Crystal record: Hf2Ti2MoN5 (I4mm)

Hf2Ti2MoN5 was built from Hf2Ti2VN5 (I4mm; itself made from TiN by substitution) by replacing V by Mo.

How was it computed?
Structure relaxed by PBEsol in the program VASP. Relaxed separately: the machine-learned potential PET-OMat-S.

Computing times, on virtual CPUs of a shared server
Method | k-points | One run
PBEsol (VASP) | 10×10×10 | 2.9 min on 4 CPUs
r2SCAN (VASP) | 10×10×10 | 3.8 min on 6 CPUs
PET-OMat-S | n/a | under 1 s on 1 CPU
One run is the wall time to compute the 10-atom cell from scratch, at fixed geometry with those k-points, plus any analysis of its bands, orbitals and charges, which differs between methods.

A machine-learned potential finds that this structure, once disturbed, distorts and gains at least 23 meV per atom. The density of states is a broadened average over interpolated bands, and can be 20% or more from the value at the Fermi level itself.

What does the calculation predict?
Formation energy (eV/atom): PBEsol gives −1.628, PET-OMat-S gives −1.471
Volume per atom (Å³): PBEsol gives 10.34, PET-OMat-S gives 10.66
Density of states at E_F (states/eV per atom): PBEsol gives 0.41

It has no band gap in PBEsol, and the states at the Fermi level are mainly Mo d and Ti d.

What is known of its stability?
At 0 K, PET-OMat-S finds it unstable, with imaginary vibration at the zone centre (down to 61i cm⁻¹).

Where are the atoms?
Tetragonal, I4mm (No. 107), with a = 3.074 Å, c = 21.893 Å
N 2a (0, 0, 0.0997), 2a (0, 0, 0.6999), 2a (0, 0, 0.3017), 2a (0, 0, 0.8987), 2a (0, 0, 0.4999)
Ti 2a (0, 0, 0.2003), 2a (0, 0, 0.4056)
Mo 2a (0, 0, 0.9944)
Hf 2a (0, 0, 0.6003), 2a (0, 0, 0.7996)